Relaxed structures: Pt2NiCuAl2

One point defect at a time was put into Pt2NiCuAl2: Al vacancy (site 1 of 2); Cu vacancy; H interstitial. The perfect cell has 24 atoms. Its lattice was held, and the atoms relaxed.

Pt2NiCuAl2 (R3m), relaxed in PBEsol:
{"group": "R3m", "cell": {"a": 4.037, "c": 20.361}, "sites": [["Al", "3a", 0, 0, 0.1268], ["Al", "3a", 0, 0, 0.3747], ["Cu", "3a", 0, 0, 0.6189], ["Ni", "3a", 0, 0, 0.8801], ["Pt", "3a", 0, 0, 0.002], ["Pt", "3a", 0, 0, 0.4974]]}

A neutral Al vacancy (site 1 of 2) in Pt2NiCuAl2 (R3m), 24-atom cell, relaxed in r2SCAN:
{"group": "R3m", "cell": {"a": 8.057, "c": 20.609}, "sites": [["Al", "3a", 0, 0, 0.6235], ["Al", "9b", 0.0098, 0.5049, 0.8714], ["Al", "9b", 0.0195, 0.5098, 0.626], ["Cu", "3a", 0, 0, 0.1337], ["Cu", "9b", 0.005, 0.5025, 0.1145], ["Ni", "3a", 0, 0, 0.378], ["Ni", "9b", 0.0131, 0.5066, 0.3819], ["Pt", "3a", 0, 0, 0.0121], ["Pt", "3a", 0, 0, 0.5009], ["Pt", "9b", 0.0025, 0.5013, 0.9934], ["Pt", "9b", 0.0256, 0.5128, 0.5052]]}

A neutral Al vacancy (site 1 of 2) in Pt2NiCuAl2 (R3m), 24-atom cell, relaxed in PBEsol:
{"group": "R3m", "cell": {"a": 8.074, "c": 20.361}, "sites": [["Al", "3a", 0, 0, 0.375], ["Al", "9b", 0.172, 0.344, 0.464], ["Al", "9b", 0.1776, 0.3552, 0.7061], ["Cu", "3a", 0, 0, 0.8632], ["Cu", "9b", 0.1699, 0.3399, 0.2187], ["Ni", "3a", 0, 0, 0.6228], ["Ni", "9b", 0.1741, 0.3482, 0.9522], ["Pt", "3a", 0, 0, 0.499], ["Pt", "3a", 0, 0, 0.9853], ["Pt", "9b", 0.1686, 0.3372, 0.3406], ["Pt", "9b", 0.1818, 0.3637, 0.8282]]}

A neutral Cu vacancy in Pt2NiCuAl2 (R3m), 24-atom cell, relaxed in r2SCAN:
{"group": "R3m", "cell": {"a": 8.057, "c": 20.609}, "sites": [["Al", "3a", 0, 0, 0.1249], ["Al", "3a", 0, 0, 0.3769], ["Al", "9b", 0.0007, 0.5004, 0.3758], ["Al", "9b", 0.1668, 0.3335, 0.4593], ["Cu", "9b", 0.0015, 0.5007, 0.6176], ["Ni", "3a", 0, 0, 0.8806], ["Ni", "9b", 0.0035, 0.5018, 0.8807], ["Pt", "3a", 0, 0, 0.0018], ["Pt", "3a", 0, 0, 0.4998], ["Pt", "9b", 0.0004, 0.5002, 0.0018], ["Pt", "9b", 0.167, 0.334, 0.8305]]}

A neutral Cu vacancy in Pt2NiCuAl2 (R3m), 24-atom cell, relaxed in PBEsol:
{"group": "R3m", "cell": {"a": 8.074, "c": 20.361}, "sites": [["Al", "3a", 0, 0, 0.1235], ["Al", "3a", 0, 0, 0.3739], ["Al", "9b", 0.1671, 0.3342, 0.4589], ["Al", "9b", 0.1672, 0.3344, 0.7062], ["Cu", "9b", 0.1673, 0.3346, 0.2148], ["Ni", "3a", 0, 0, 0.6205], ["Ni", "9b", 0.1693, 0.3385, 0.9536], ["Pt", "3a", 0, 0, 0.4984], ["Pt", "3a", 0, 0, 0.9985], ["Pt", "9b", 0, 0.5, 0.0028], ["Pt", "9b", 0.167, 0.3339, 0.8318]]}

A neutral H interstitial in Pt2NiCuAl2 (R3m), 24-atom cell, relaxed in r2SCAN:
25
Lattice="-4.0286 6.9777 0 -4.0286 -6.9777 0 -4.0286 -2.3259 6.8698" pbc="T T T"
Pt -2.09 3.505 0.045
Pt -4.058 -6.882 0.091
Pt -2.084 -3.44 0.094
Pt -4.055 0.035 0.066
Al -4.093 -4.571 0.933
Al -6.082 -1.127 0.874
Al -2.029 -1.111 0.905
Al -4.111 2.349 0.918
Al -6.061 -3.444 2.564
Al -4.052 0.044 2.609
Al -8.069 0.056 2.617
Al -6.077 3.535 2.641
Pt -8.058 -4.592 3.396
Pt -4.082 -4.593 3.419
Pt -6.061 -1.145 3.371
Pt -2.03 -1.106 3.41
Ni -6.022 1.2 4.342
Ni -8.078 -2.286 4.425
Ni -4.044 -2.254 4.448
Ni -6.097 -5.769 4.453
H -7.185 1.128 5.392
Cu -8.109 -4.609 5.888
Cu -6.07 -1.168 5.862
Cu -10.091 -1.107 5.899
Cu -8.183 2.465 5.923

A neutral H interstitial in Pt2NiCuAl2 (R3m), 24-atom cell, relaxed in PBEsol:
25
Lattice="-4.0368 6.992 0 -4.0368 -6.992 0 -4.0368 -2.3307 6.787" pbc="T T T"
Pt -2.107 3.509 0.027
Pt -4.056 -6.889 0.091
Pt -2.094 -3.441 0.095
Pt -4.057 0.034 0.061
Al -6.087 -1.136 0.832
Al -4.109 -4.573 0.901
Al -2.025 -1.106 0.874
Al -4.127 2.355 0.882
Al -6.075 -3.46 2.553
Al -4.054 0.046 2.603
Al -8.073 0.054 2.615
Al -6.093 3.545 2.64
Pt -6.063 -1.156 3.329
Pt -6.064 -8.095 3.376
Pt -8.078 -4.6 3.36
Pt -4.089 -4.607 3.391
Ni -6.031 1.193 4.27
Ni -6.112 -5.779 4.388
Ni -8.088 -2.289 4.354
Ni -4.043 -2.259 4.381
H -7.246 1.12 5.291
Cu -8.134 -4.62 5.836
Cu -6.078 -1.172 5.806
Cu -10.104 -1.102 5.851
Cu -8.203 2.475 5.88
